Hf2TiVS8 (Pm)

Hf2TiVS8 was derived from Hf2TiVO8 (Pm; itself made from TiO2 by substitution) by replacing O by S.

How was it computed?
The geometry is from PBE (VASP, 520 eV cutoff) under symmetry constraints.

Computing times, on virtual CPUs of a shared server
Method | k-points | One run
PBE (VASP) | 4×6×3 | 3 min on 6 CPUs
One run is the wall time to compute the 12-atom cell from scratch, at fixed geometry with those k-points, plus any analysis of its bands, orbitals and charges, which differs between methods.

An atom moved by 1.7 Å as the cell relaxed, so its bonds may not be those that it was built with. The cell's proportions changed by 58% as it relaxed. A machine-learned potential finds that this structure, once disturbed, distorts and gains at least 19 meV per atom. The formation energy's elemental references include the S8 molecule. The density of states is a broadened average over interpolated bands, and can be 20% or more from the value at the Fermi level itself. The spins were started parallel, and another order may lie lower.

What does the calculation predict?
Property | PBE
Formation energy (eV/atom) | −1.137
Spin moment per atom (μB) | 0.08
Volume per atom (Å³) | 22.36
Density of states within 0.4 eV of E_F (states/eV per atom) | 0.29

It has no band gap in PBE, and the states at the Fermi level are mainly V d.

Where are the atoms?
The crystal is monoclinic (Pm). Its primitive cell in POSCAR format:
Hf2TiVS8
1.0
4.9905 0 0.0048
0 4.9125 0
0.0646 0 10.9433
S Ti V Hf
8 1 1 2
Direct
0.5026 0.5 0.9011
0.0068 0 0.8657
0.9932 0.5 0.1363
0.5058 0 0.0943
0.0216 0.5 0.5997
0.4921 0 0.6724
0.4989 0.5 0.3349
0.9648 0 0.4007
0.4497 0.5 0.1126
0.5765 0 0.8866
0.9772 0 0.6301
0.0107 0.5 0.3656